LaYCF (R3m)

LaYCF was modelled from La2CF (R-3m; itself made from La2CCl by substitution) by making a 1 + 1 superlattice of La and Y (0001) planes.

PBEsol: plane-wave DFT (Quantum ESPRESSO), gave the structure
PET-MAD-S 1.6: machine-learned potential, relaxed for itself
LDA: plane-wave DFT (VASP), relaxed for itself

Computing times, on virtual CPUs of a shared server
Method | k-points | One run
PBEsol (Quantum ESPRESSO) | 11×11×11 | 2.1 min on 4 CPUs
LDA (VASP) | 11×11×11 | not given
r2SCAN (Quantum ESPRESSO) | 11×11×11 | 5.5 min on 16 CPUs
PET-MAD-S 1.6 | n/a | under 1 s on 1 CPU
One run is the wall time to compute the 4-atom cell from scratch, at fixed geometry with those k-points, plus any analysis of its bands, orbitals and charges, which differs between methods.

The density of states is a broadened average over interpolated bands, and can be 20% or more from the value at the Fermi level itself. The formation energy's elemental references include diamond-cubic C.

The crystal is trigonal, R3m (No. 160, hexagonal axes), with a = 3.605 Å, c = 18.383 Å. Its sites are C 3a (0, 0, 0.4913); F 3a (0, 0, 0.0104); Y 3a (0, 0, 0.7576); La 3a (0, 0, 0.2406).

Property | Method and value
Formation energy (eV/atom) | PBEsol gives −1.554, PET-MAD-S 1.6 gives −1.754, LDA gives −1.662
Volume per atom (Å³) | PBEsol gives 17.24, PET-MAD-S 1.6 gives 18.08, LDA gives 16.65
Bulk modulus (GPa) | PET-MAD-S 1.6 gives 74
Density of states within 0.4 eV of E_F (states/eV per atom) | PBEsol gives 0.34, LDA gives 0.34

It has no band gap in PBEsol, and the states at the Fermi level are mainly La d and Y d.

At 0 K, PET-MAD-S 1.6 finds no imaginary vibration in a supercell of 32 atoms.